Relaxed structures: TiVGe

In TiVGe, every V atom was replaced by Zr, Mo or Ta. Each began in the structure of TiVGe, and the atoms and the lattice relaxed within its symmetry.

TiVGe (I4/mmm), relaxed in AM05 (VASP):
{"group": "I4/mmm", "cell": {"a": 3.56, "c": 13.844}, "sites": [["Ge", "4e", 0, 0, 0.3648], ["Ti", "4e", 0, 0, 0.1761], ["V", "4c", 0, 0.5, 0]]}

TiZrGe (I4/mmm), relaxed in PBEsol (our DFT code):
{"group": "I4/mmm", "cell": {"a": 3.814, "c": 14.694}, "sites": [["Ge", "4e", 0, 0, 0.3541], ["Ti", "4e", 0, 0, 0.1785], ["Zr", "4c", 0, 0.5, 0]]}

TiMoGe (I4/mmm), unstable to distortion according to a learned potential, relaxed in PBEsol (our DFT code):
{"group": "I4/mmm", "cell": {"a": 3.705, "c": 13.721}, "sites": [["Ge", "4e", 0, 0, 0.3572], ["Mo", "4c", 0, 0.5, 0], ["Ti", "4e", 0, 0, 0.1687]]}

TiTaGe (I4/mmm), relaxed in AM05 (VASP):
{"group": "I4/mmm", "cell": {"a": 3.76, "c": 14.121}, "sites": [["Ge", "4e", 0, 0, 0.3573], ["Ta", "4c", 0, 0.5, 0], ["Ti", "4e", 0, 0, 0.1735]]}

TiZrGe (I4/mmm), held on the lattice of TiVGe, relaxed in r2SCAN (our DFT code):
{"group": "I4/mmm", "cell": {"a": 3.593, "c": 13.912}, "sites": [["Ge", "4e", 0, 0, 0.352], ["Ti", "4e", 0, 0, 0.1781], ["Zr", "4c", 0, 0.5, 0]]}

TiZrGe (I4/mmm), held on the lattice of TiVGe, relaxed in PBEsol (our DFT code):
{"group": "I4/mmm", "cell": {"a": 3.562, "c": 13.845}, "sites": [["Ge", "4e", 0, 0, 0.3522], ["Ti", "4e", 0, 0, 0.1782], ["Zr", "4c", 0, 0.5, 0]]}
